Relaxed structures: LiVSe2

Hydrostatic pressure was applied to LiVSe2. The atoms and the lattice relaxed at each pressure.

LiVSe2 (R-3m), spin-polarized, unstable to distortion according to a learned potential, relaxed in PBEsol (GPAW):
{"group": "R-3m", "cell": {"a": 3.645, "c": 18.716}, "sites": [["Li", "3b", 0, 0, 0.5], ["Se", "6c", 0, 0, 0.2565], ["V", "3a", 0, 0, 0]]}

LiVSe2 (R-3m), at 2 GPa, spin-polarized, relaxed in PBEsol (GPAW):
{"group": "R-3m", "cell": {"a": 3.612, "c": 18.434}, "sites": [["Li", "3b", 0, 0, 0.5], ["Se", "6c", 0, 0, 0.2552], ["V", "3a", 0, 0, 0]]}

LiVSe2 (R-3m), at 4 GPa, spin-polarized, relaxed in PBEsol (GPAW):
{"group": "R-3m", "cell": {"a": 3.583, "c": 18.203}, "sites": [["Li", "3b", 0, 0, 0.5], ["Se", "6c", 0, 0, 0.2541], ["V", "3a", 0, 0, 0]]}

LiVSe2 (R-3m), at 6 GPa, spin-polarized, relaxed in PBEsol (GPAW):
{"group": "R-3m", "cell": {"a": 3.554, "c": 18.012}, "sites": [["Li", "3b", 0, 0, 0.5], ["Se", "6c", 0, 0, 0.2532], ["V", "3a", 0, 0, 0]]}
